Computed properties of LiPt2Au9 (P-3m1)

This crystal was modelled from PdCu3 (Pm-3m) by replacing 33.3% of the Pd by Li in an ordered pattern, then replacing Cu by Au, then replacing Pd by Pt.

Structure relaxed by r2SCAN in our DFT code. Relaxed separately: the hybrid HSE06 (our DFT code), PBEsol (our DFT code) and the machine-learned potential MACE-MPA-0.

Computing times, on virtual CPUs of a shared AMD EPYC server
Method | k-points | One run
r2SCAN (our DFT code) | 7×7×5 | 90 s on 1 CPU
PBEsol (our DFT code) | 7×7×5 | 44 s on 1 CPU
r2SCAN (our DFT code, second run) | 7×7×5 | 72 s on 2 CPUs
TM (VASP) | 7×7×5 | not given
HISS (our DFT code) | 7×7×5 | 75 s on 12 CPUs
HSE06 (our DFT code) | 7×7×5 | 74 s on 12 CPUs
MACE-MPA-0 | n/a | under 1 s on 1 CPU
One run is the wall time to compute the 12-atom cell from scratch, at fixed geometry with those k-points, plus any analysis of its bands, orbitals and charges, which differs between methods.

HSE06 tends to make a metal's bands too wide and its moments too large, so a GGA is often nearer to measurement. The density of states is a broadened average over interpolated bands, and can be 20% or more from the value at the Fermi level itself.

Property | r2SCAN | HSE06 | PBEsol | MACE-MPA-0
Formation energy (eV/atom) | −0.117 | −0.121 | −0.108 | −0.104
Volume per atom (Å³) | 16.81 | 16.83 | 16.34 | 17.33
Bulk modulus (GPa) | n/a | 146 | 171 | 135
Density of states within 0.4 eV of E_F (states/eV per atom) | 0.31 | 0.26 | 0.34 | n/a
Highest phonon at Γ (cm⁻¹) | 271 | 274 | 292 | 251

It has no band gap in r2SCAN. It has none in HISS or HSE06 either.

At 0 K, r2SCAN finds no imaginary vibration at the zone centre.

The crystal is trigonal (P-3m1). Its primitive cell in extended XYZ format, in Å:
12
Lattice="4.0348 0 4.0348 0 4.0348 4.0348 -4.1299 -4.1299 4.1299" pbc="T T T"
Au 0 2.017 2.017
Au -0.031 1.988 6.081
Au -0.064 -2.083 6.118
Au 2.017 0 2.017
Au 1.988 -0.031 6.081
Au -2.083 -0.064 6.118
Au -2.083 -2.083 4.098
Au 2.017 2.017 4.035
Au 1.988 1.988 8.101
Li 0 0 0
Pt 0.02 0.02 4.015
Pt -0.115 -0.115 8.185